Relaxed structures: Sr2TlInBr5Cl

In Sr2TlInBr5Cl, every Sr atom was replaced by Ca or Ba. Each began in the structure of Sr2TlInBr5Cl, and the atoms and the lattice relaxed within its symmetry.

Sr2TlInBr5Cl (P1), relaxed in r2SCAN+SOC:
10
Lattice="3.9221 2.4165 6.7006 -4.0922 2.3437 6.8237 -0.1481 -4.6785 6.7346" pbc="T T T"
Sr -0.163 0.017 5.815
Tl 3.892 2.404 6.731
Br 2.166 -0.257 7.813
Br -0.944 2.23 7.792
Br -1.536 -1.814 7.878
In -0.104 0.087 10.136
Br 1.456 -2.712 11.054
Cl 1.284 2.967 11.192
Br -3.322 -0.162 11.261
Sr -0.207 0.016 16.047

Ca2TlInBr5Cl (P1), relaxed in PBEsol:
10
Lattice="3.74 2.322 6.3497 -3.9101 2.2464 6.4728 -0.1506 -4.4632 6.3759" pbc="T T T"
Tl -0.034 -0.007 0.148
Ca -0.163 0.027 5.543
Br 2.051 -0.387 7.344
Br -0.756 2.218 7.321
Br -1.597 -1.637 7.424
In -0.103 0.105 9.699
Br 1.387 -2.711 10.421
Br -3.301 -0.088 10.632
Cl 1.316 2.91 10.575
Ca -0.209 0.033 15.254

Ca2TlInBr5Cl (P1), relaxed in r2SCAN+SOC:
10
Lattice="3.792 2.3625 6.3959 -3.9676 2.2797 6.524 -0.1599 -4.5204 6.419" pbc="T T T"
Tl -0.024 0.001 0.212
Ca -0.167 0.036 5.579
Br 2.066 -0.408 7.385
Br -0.736 2.271 7.352
Br -1.65 -1.623 7.471
In -0.099 0.096 9.81
Br 1.408 -2.786 10.466
Cl 1.364 2.988 10.632
Br -3.413 -0.086 10.711
Ca -0.222 0.046 15.36

Ba2TlInBr5Cl (P1), relaxed in PBEsol:
10
Lattice="3.9969 2.4025 6.827 -4.1508 2.3468 6.9356 -0.1248 -4.7638 6.886" pbc="T T T"
Ba -0.158 -0.016 5.843
Br 2.213 -0.075 8.037
Br -1.176 2.074 8.037
Br -1.336 -1.988 8.09
In -0.1 0.045 10.236
Br 1.509 -2.556 11.363
Cl 1.147 2.845 11.428
Br -3.113 -0.32 11.543
Ba -0.18 -0.05 16.256
Tl -0.309 -0.039 20.546

Ba2TlInBr5Cl (P1), relaxed in r2SCAN+SOC:
10
Lattice="4.0564 2.4488 6.8453 -4.2461 2.3967 6.9723 -0.1393 -4.8736 6.9185" pbc="T T T"
Ba -0.172 -0.021 5.852
Br -1.396 -2.015 8.123
Br 2.233 -0.088 8.076
Br -1.195 2.105 8.076
In -0.117 0.034 10.305
Br 1.528 -2.664 11.394
Cl 1.161 2.94 11.465
Br -3.237 -0.332 11.599
Ba -0.224 -0.061 16.303
Tl -0.354 -0.049 20.659

Ba2TlInBr5Cl (P1), held on the lattice of Sr2TlInBr5Cl, relaxed in r2SCAN:
10
Lattice="3.9246 2.418 6.7001 -4.0948 2.3483 6.8221 -0.1455 -4.6807 6.7323" pbc="T T T"
Ba -0.172 -0.008 5.684
Br 2.15 0.069 7.927
Br -1.212 2.034 7.918
Br -1.232 -1.948 8
In -0.097 0.134 10.207
Br 1.457 -2.52 11.045
Cl 1.063 2.88 11.212
Br -3.084 -0.283 11.272
Tl 3.727 -2.271 13.36
Ba -0.207 0.027 15.807

Ba2TlInBr5Cl (P1), held on the lattice of Sr2TlInBr5Cl, relaxed in PBEsol:
10
Lattice="3.8605 2.3707 6.657 -4.0254 2.3012 6.7771 -0.1425 -4.6046 6.6942" pbc="T T T"
Ba -0.166 -0.013 5.656
Br 2.121 0.066 7.876
Br -1.207 2 7.856
Br -1.197 -1.929 7.952
In -0.101 0.126 10.098
Br 1.425 -2.455 10.99
Br -2.998 -0.302 11.226
Cl 1.027 2.796 11.155
Tl 3.658 -2.241 13.256
Ba -0.195 0.012 15.732

Ba2TlInBr5Cl (P1), held on the lattice of Sr2TlInBr5Cl, relaxed in r2SCAN+SOC:
10
Lattice="3.9217 2.4171 6.701 -4.0921 2.3442 6.8243 -0.1484 -4.6782 6.7346" pbc="T T T"
Ba -0.171 -0.008 5.689
Br 2.151 0.079 7.933
Br -1.223 2.03 7.922
Br -1.229 -1.954 8.003
In -0.1 0.133 10.208
Br 1.453 -2.519 11.048
Cl 1.063 2.875 11.211
Br -3.081 -0.289 11.28
Tl 3.719 -2.267 13.355
Ba -0.209 0.024 15.81
